Relaxed structures: CdBeZn2S4

Shear strain was applied to CdBeZn2S4 between [1-100] and [0001]. The strain is the decrease of the right angle between them, in hundredths of a radian. Indices refer to the conventional cell of the ordered crystal (P3m1). Only the atoms relaxed in the strained cells.

CdBeZn2S4 (P3m1), relaxed in r2SCAN (our DFT code):
{"group": "P3m1", "cell": {"a": 3.782, "c": 12.665}, "sites": [["Be", "1a", 0, 0, 0.263], ["Cd", "1c", "2/3", "1/3", 0.0145], ["S", "1a", 0, 0, 0.4282], ["S", "1a", 0, 0, 0.9222], ["S", "1c", "2/3", "1/3", 0.2131], ["S", "1c", "2/3", "1/3", 0.6759], ["Zn", "1a", 0, 0, 0.7401], ["Zn", "1c", "2/3", "1/3", 0.493]]}

CdBeZn2S4 (P3m1), relaxed in PBEsol+D3(BJ) (GPAW):
{"group": "P3m1", "cell": {"a": 3.715, "c": 12.49}, "sites": [["Be", "1a", 0, 0, 0.2611], ["Cd", "1c", "2/3", "1/3", 0.0159], ["S", "1a", 0, 0, 0.4276], ["S", "1a", 0, 0, 0.9225], ["S", "1c", "2/3", "1/3", 0.2132], ["S", "1c", "2/3", "1/3", 0.676], ["Zn", "1a", 0, 0, 0.7406], ["Zn", "1c", "2/3", "1/3", 0.4931]]}

CdBeZn2S4 (P3m1), +2.25% shear strain between [1-100] and [0001], relaxed in r2SCAN (our DFT code):
{"group": "Cm", "cell": {"a": 6.551, "b": 3.782, "c": 12.666, "beta": 91.29}, "sites": [["Be", "2a", 0.3291, 0, 0.2629], ["Cd", "2a", 0.1699, 0.5, 0.0145], ["S", "2a", 0.1622, 0.5, 0.2131], ["S", "2a", 0.1678, 0.5, 0.6759], ["S", "2a", 0.3328, 0, 0.4282], ["S", "2a", 0.333, 0, 0.9222], ["Zn", "2a", 0.1685, 0.5, 0.493], ["Zn", "2a", 0.3368, 0, 0.7402]]}

CdBeZn2S4 (P3m1), +2.25% shear strain between [1-100] and [0001], relaxed in PBEsol (our DFT code):
{"group": "Cm", "cell": {"a": 6.503, "b": 3.754, "c": 12.573, "beta": 91.29}, "sites": [["Be", "2a", 0.3298, 0, 0.2617], ["Cd", "2a", 0.1692, 0.5, 0.015], ["S", "2a", 0.1626, 0.5, 0.2132], ["S", "2a", 0.1677, 0.5, 0.6761], ["S", "2a", 0.3323, 0, 0.9228], ["S", "2a", 0.333, 0, 0.4278], ["Zn", "2a", 0.1687, 0.5, 0.4928], ["Zn", "2a", 0.3367, 0, 0.7405]]}

CdBeZn2S4 (P3m1), +2.25% shear strain between [1-100] and [0001], relaxed in PBEsol+D3(BJ) (GPAW):
{"group": "Cm", "cell": {"a": 6.436, "b": 3.716, "c": 12.491, "beta": 91.29}, "sites": [["Be", "2a", 0.3295, 0, 0.2611], ["Cd", "2a", 0.1692, 0.5, 0.0159], ["S", "2a", 0.1621, 0.5, 0.2132], ["S", "2a", 0.1679, 0.5, 0.676], ["S", "2a", 0.3321, 0, 0.9225], ["S", "2a", 0.3331, 0, 0.4276], ["Zn", "2a", 0.1689, 0.5, 0.4931], ["Zn", "2a", 0.3371, 0, 0.7406]]}

CdBeZn2S4 (P3m1), +4.5% shear strain between [1-100] and [0001], relaxed in r2SCAN (our DFT code):
{"group": "Cm", "cell": {"a": 6.552, "b": 3.782, "c": 12.668, "beta": 92.58}, "sites": [["Be", "2a", 0.3248, 0, 0.2629], ["Cd", "2a", 0.173, 0.5, 0.0146], ["S", "2a", 0.1579, 0.5, 0.2129], ["S", "2a", 0.1691, 0.5, 0.676], ["S", "2a", 0.3322, 0, 0.4282], ["S", "2a", 0.3324, 0, 0.9222], ["Zn", "2a", 0.1703, 0.5, 0.493], ["Zn", "2a", 0.3404, 0, 0.7403]]}

CdBeZn2S4 (P3m1), +4.5% shear strain between [1-100] and [0001], relaxed in PBEsol (our DFT code):
{"group": "Cm", "cell": {"a": 6.504, "b": 3.754, "c": 12.575, "beta": 92.58}, "sites": [["Be", "2a", 0.3261, 0, 0.2617], ["Cd", "2a", 0.1716, 0.5, 0.0151], ["S", "2a", 0.1586, 0.5, 0.2131], ["S", "2a", 0.1689, 0.5, 0.6761], ["S", "2a", 0.3311, 0, 0.9228], ["S", "2a", 0.3326, 0, 0.4278], ["Zn", "2a", 0.1707, 0.5, 0.4929], ["Zn", "2a", 0.3403, 0, 0.7406]]}

CdBeZn2S4 (P3m1), +4.5% shear strain between [1-100] and [0001], relaxed in PBEsol+D3(BJ) (GPAW):
{"group": "Cm", "cell": {"a": 6.437, "b": 3.716, "c": 12.493, "beta": 92.58}, "sites": [["Be", "2a", 0.3258, 0, 0.261], ["Cd", "2a", 0.1714, 0.5, 0.016], ["S", "2a", 0.1577, 0.5, 0.213], ["S", "2a", 0.1695, 0.5, 0.676], ["S", "2a", 0.3305, 0, 0.9225], ["S", "2a", 0.3328, 0, 0.4276], ["Zn", "2a", 0.1712, 0.5, 0.4932], ["Zn", "2a", 0.3412, 0, 0.7408]]}

CdBeZn2S4 (P3m1), +6.75% shear strain between [1-100] and [0001], relaxed in r2SCAN (our DFT code):
{"group": "Cm", "cell": {"a": 6.554, "b": 3.782, "c": 12.672, "beta": 93.87}, "sites": [["Be", "2a", 0.3204, 0, 0.2628], ["Cd", "2a", 0.176, 0.5, 0.0147], ["S", "2a", 0.1538, 0.5, 0.2126], ["S", "2a", 0.1706, 0.5, 0.676], ["S", "2a", 0.3315, 0, 0.4282], ["S", "2a", 0.3316, 0, 0.9221], ["Zn", "2a", 0.172, 0.5, 0.4931], ["Zn", "2a", 0.3442, 0, 0.7404]]}

CdBeZn2S4 (P3m1), +6.75% shear strain between [1-100] and [0001], relaxed in PBEsol (our DFT code):
{"group": "Cm", "cell": {"a": 6.507, "b": 3.754, "c": 12.579, "beta": 93.87}, "sites": [["Be", "2a", 0.3225, 0, 0.2616], ["Cd", "2a", 0.1738, 0.5, 0.0152], ["S", "2a", 0.1548, 0.5, 0.2128], ["S", "2a", 0.1705, 0.5, 0.6762], ["S", "2a", 0.3295, 0, 0.9227], ["S", "2a", 0.3321, 0, 0.4278], ["Zn", "2a", 0.1726, 0.5, 0.4929], ["Zn", "2a", 0.3442, 0, 0.7407]]}

CdBeZn2S4 (P3m1), +6.75% shear strain between [1-100] and [0001], relaxed in PBEsol+D3(BJ) (GPAW):
{"group": "Cm", "cell": {"a": 6.44, "b": 3.716, "c": 12.497, "beta": 93.87}, "sites": [["Be", "2a", 0.3221, 0, 0.2609], ["Cd", "2a", 0.1732, 0.5, 0.0161], ["S", "2a", 0.1534, 0.5, 0.2128], ["S", "2a", 0.1714, 0.5, 0.6761], ["S", "2a", 0.3284, 0, 0.9224], ["S", "2a", 0.3324, 0, 0.4276], ["Zn", "2a", 0.1734, 0.5, 0.4932], ["Zn", "2a", 0.3456, 0, 0.741]]}
